Relaxed structures: In2Al3P2Sb3

In In2Al3P2Sb3, every Al atom was replaced by B or Ga. Each began in the structure of In2Al3P2Sb3, and the atoms and the lattice relaxed within its symmetry.

In2Al3P2Sb3 (R3m), relaxed in PBEsol (VASP):
{"group": "R3m", "cell": {"a": 4.267, "c": 52.481}, "sites": [["Al", "3a", 0, 0, 0.4037], ["Al", "3a", 0, 0, 0.5929], ["Al", "3a", 0, 0, 0.8057], ["In", "3a", 0, 0, 0.1992], ["In", "3a", 0, 0, 0.9993], ["P", "3a", 0, 0, 0.2482], ["P", "3a", 0, 0, 0.8507], ["Sb", "3a", 0, 0, 0.0525], ["Sb", "3a", 0, 0, 0.4544], ["Sb", "3a", 0, 0, 0.6436]]}

In2B3P2Sb3 (R3m), unstable to distortion according to a learned potential, relaxed in PBEsol (VASP):
{"group": "R3m", "cell": {"a": 3.538, "c": 57.035}, "sites": [["B", "3a", 0, 0, 0.1941], ["B", "3a", 0, 0, 0.416], ["B", "3a", 0, 0, 0.582], ["In", "3a", 0, 0, 0.8036], ["In", "3a", 0, 0, 0.9849], ["P", "3a", 0, 0, 0.1609], ["P", "3a", 0, 0, 0.7591], ["Sb", "3a", 0, 0, 0.3751], ["Sb", "3a", 0, 0, 0.5431], ["Sb", "3a", 0, 0, 0.9312]]}

In2Ga3P2Sb3 (R3m), relaxed in r2SCAN (VASP):
{"group": "R3m", "cell": {"a": 4.27, "c": 52.563}, "sites": [["Ga", "3a", 0, 0, 0.1948], ["Ga", "3a", 0, 0, 0.4067], ["Ga", "3a", 0, 0, 0.596], ["In", "3a", 0, 0, 0.0004], ["In", "3a", 0, 0, 0.8011], ["P", "3a", 0, 0, 0.15], ["P", "3a", 0, 0, 0.7523], ["Sb", "3a", 0, 0, 0.3562], ["Sb", "3a", 0, 0, 0.5457], ["Sb", "3a", 0, 0, 0.9469]]}

In2Ga3P2Sb3 (R3m), relaxed in PBEsol (VASP):
{"group": "R3m", "cell": {"a": 4.252, "c": 52.341}, "sites": [["Ga", "3a", 0, 0, 0.1947], ["Ga", "3a", 0, 0, 0.4069], ["Ga", "3a", 0, 0, 0.596], ["In", "3a", 0, 0, 0.0003], ["In", "3a", 0, 0, 0.8011], ["P", "3a", 0, 0, 0.1498], ["P", "3a", 0, 0, 0.7522], ["Sb", "3a", 0, 0, 0.3563], ["Sb", "3a", 0, 0, 0.5457], ["Sb", "3a", 0, 0, 0.9469]]}

In2Ga3P2Sb3 (R3m), held on the lattice of In2Al3P2Sb3, relaxed in r2SCAN (VASP):
{"group": "R3m", "cell": {"a": 4.281, "c": 52.645}, "sites": [["Ga", "3a", 0, 0, 0.1949], ["Ga", "3a", 0, 0, 0.4066], ["Ga", "3a", 0, 0, 0.5961], ["In", "3a", 0, 0, 0.0004], ["In", "3a", 0, 0, 0.8012], ["P", "3a", 0, 0, 0.15], ["P", "3a", 0, 0, 0.7523], ["Sb", "3a", 0, 0, 0.3561], ["Sb", "3a", 0, 0, 0.5457], ["Sb", "3a", 0, 0, 0.9469]]}

In2Ga3P2Sb3 (R3m), held on the lattice of In2Al3P2Sb3, relaxed in PBEsol (VASP):
{"group": "R3m", "cell": {"a": 4.267, "c": 52.469}, "sites": [["Ga", "3a", 0, 0, 0.404], ["Ga", "3a", 0, 0, 0.5932], ["Ga", "3a", 0, 0, 0.8052], ["In", "3a", 0, 0, 0.1989], ["In", "3a", 0, 0, 0.9996], ["P", "3a", 0, 0, 0.2478], ["P", "3a", 0, 0, 0.8502], ["Sb", "3a", 0, 0, 0.0531], ["Sb", "3a", 0, 0, 0.4543], ["Sb", "3a", 0, 0, 0.6438]]}
